Relaxed structures: Sc3Co2Ag3

In Sc3Co2Ag3, every Co atom was replaced by Ni, Cu, Rh or Ir. Each began in the structure of Sc3Co2Ag3, and the atoms and the lattice relaxed within its symmetry.

Sc3Co2Ag3 (P-62m), relaxed in r2SCAN (our DFT code):
{"group": "P-62m", "cell": {"a": 7.038, "c": 3.173}, "sites": [["Ag", "3g", 0, 0.2311, 0.5], ["Co", "2d", "1/3", "2/3", 0.5], ["Sc", "3f", 0, 0.5795, 0]]}

Sc3Co2Ag3 (P-62m), relaxed in PBEsol (our DFT code):
{"group": "P-62m", "cell": {"a": 6.93, "c": 3.184}, "sites": [["Ag", "3g", 0, 0.2315, 0.5], ["Co", "2d", "1/3", "2/3", 0.5], ["Sc", "3f", 0, 0.5802, 0]]}

Sc3Co2Ag3 (P-62m), relaxed in optB86b-vdW (VASP):
{"group": "P-62m", "cell": {"a": 6.988, "c": 3.189}, "sites": [["Ag", "3g", 0, 0.2316, 0.5], ["Co", "2d", "1/3", "2/3", 0.5], ["Sc", "3f", 0, 0.5802, 0]]}

Sc3Co2Ag3 (P-62m), relaxed in MS-PBEl (VASP):
{"group": "P-62m", "cell": {"a": 7.034, "c": 3.218}, "sites": [["Ag", "3g", 0, 0.2317, 0.5], ["Co", "2d", "1/3", "2/3", 0.5], ["Sc", "3f", 0, 0.5808, 0]]}

Sc3Co2Ag3 (P-62m), relaxed in HSE06 (our DFT code):
{"group": "P-62m", "cell": {"a": 7.115, "c": 3.138}, "sites": [["Ag", "3g", 0, 0.2295, 0.5], ["Co", "2d", "1/3", "2/3", 0.5], ["Sc", "3f", 0, 0.576, 0]]}

Sc3Co2Ag3 (P-62m), relaxed in LDA (SIESTA):
{"group": "P-62m", "cell": {"a": 6.866, "c": 3.115}, "sites": [["Ag", "3g", 0, 0.2315, 0.5], ["Co", "2d", "1/3", "2/3", 0.5], ["Sc", "3f", 0, 0.5799, 0]]}

Sc3Ni2Ag3 (P-62m), relaxed in PBEsol (our DFT code):
{"group": "P-62m", "cell": {"a": 6.992, "c": 3.176}, "sites": [["Ag", "3g", 0, 0.2318, 0.5], ["Ni", "2d", "1/3", "2/3", 0.5], ["Sc", "3f", 0, 0.5802, 0]]}

Sc3Ni2Ag3 (P-62m), relaxed in LDA (SIESTA):
{"group": "P-62m", "cell": {"a": 6.913, "c": 3.111}, "sites": [["Ag", "3g", 0, 0.2317, 0.5], ["Ni", "2d", "1/3", "2/3", 0.5], ["Sc", "3f", 0, 0.5802, 0]]}

Sc3Cu2Ag3 (P-62m), relaxed in PBEsol (our DFT code):
{"group": "P-62m", "cell": {"a": 6.989, "c": 3.304}, "sites": [["Ag", "3g", 0, 0.2356, 0.5], ["Cu", "2d", "1/3", "2/3", 0.5], ["Sc", "3f", 0, 0.5891, 0]]}

Sc3Cu2Ag3 (P-62m), relaxed in LDA (SIESTA):
{"group": "P-62m", "cell": {"a": 6.911, "c": 3.232}, "sites": [["Ag", "3g", 0, 0.2356, 0.5], ["Cu", "2d", "1/3", "2/3", 0.5], ["Sc", "3f", 0, 0.5889, 0]]}

Sc3Rh2Ag3 (P-62m), relaxed in PBEsol (our DFT code):
{"group": "P-62m", "cell": {"a": 7.19, "c": 3.157}, "sites": [["Ag", "3g", 0, 0.2264, 0.5], ["Rh", "2d", "1/3", "2/3", 0.5], ["Sc", "3f", 0, 0.5843, 0]]}

Sc3Rh2Ag3 (P-62m), relaxed in LDA (SIESTA):
{"group": "P-62m", "cell": {"a": 7.134, "c": 3.102}, "sites": [["Ag", "3g", 0, 0.2264, 0.5], ["Rh", "2d", "1/3", "2/3", 0.5], ["Sc", "3f", 0, 0.585, 0]]}

Sc3Ir2Ag3 (P-62m), relaxed in PBEsol (our DFT code):
{"group": "P-62m", "cell": {"a": 7.226, "c": 3.157}, "sites": [["Ag", "3g", 0, 0.2255, 0.5], ["Ir", "2d", "1/3", "2/3", 0.5], ["Sc", "3f", 0, 0.5848, 0]]}

Sc3Ir2Ag3 (P-62m), relaxed in optB86b-vdW (VASP):
{"group": "P-62m", "cell": {"a": 7.277, "c": 3.175}, "sites": [["Ag", "3g", 0, 0.2254, 0.5], ["Ir", "2d", "1/3", "2/3", 0.5], ["Sc", "3f", 0, 0.5849, 0]]}

Sc3Ir2Ag3 (P-62m), relaxed in MS-PBEl (VASP):
{"group": "P-62m", "cell": {"a": 7.259, "c": 3.241}, "sites": [["Ag", "3g", 0, 0.2263, 0.5], ["Ir", "2d", "1/3", "2/3", 0.5], ["Sc", "3f", 0, 0.584, 0]]}

Sc3Ir2Ag3 (P-62m), relaxed in HSE06 (our DFT code):
{"group": "P-62m", "cell": {"a": 7.362, "c": 3.157}, "sites": [["Ag", "3g", 0, 0.2249, 0.5], ["Ir", "2d", "1/3", "2/3", 0.5], ["Sc", "3f", 0, 0.5798, 0]]}

Sc3Ir2Ag3 (P-62m), relaxed in LDA (SIESTA):
{"group": "P-62m", "cell": {"a": 7.167, "c": 3.098}, "sites": [["Ag", "3g", 0, 0.2252, 0.5], ["Ir", "2d", "1/3", "2/3", 0.5], ["Sc", "3f", 0, 0.5851, 0]]}

Sc3Rh2Ag3 (P-62m), held on the lattice of Sc3Co2Ag3, relaxed in r2SCAN (our DFT code):
{"group": "P-62m", "cell": {"a": 7.038, "c": 3.173}, "sites": [["Ag", "3g", 0, 0.2256, 0.5], ["Rh", "2d", "1/3", "2/3", 0.5], ["Sc", "3f", 0, 0.5865, 0]]}

Sc3Rh2Ag3 (P-62m), held on the lattice of Sc3Co2Ag3, relaxed in PBEsol (our DFT code):
{"group": "P-62m", "cell": {"a": 6.93, "c": 3.184}, "sites": [["Ag", "3g", 0, 0.2261, 0.5], ["Rh", "2d", "1/3", "2/3", 0.5], ["Sc", "3f", 0, 0.5875, 0]]}

Sc3Rh2Ag3 (P-62m), held on the lattice of Sc3Co2Ag3, relaxed in LDA (SIESTA):
{"group": "P-62m", "cell": {"a": 6.866, "c": 3.115}, "sites": [["Ag", "3g", 0, 0.2264, 0.5], ["Rh", "2d", "1/3", "2/3", 0.5], ["Sc", "3f", 0, 0.5891, 0]]}
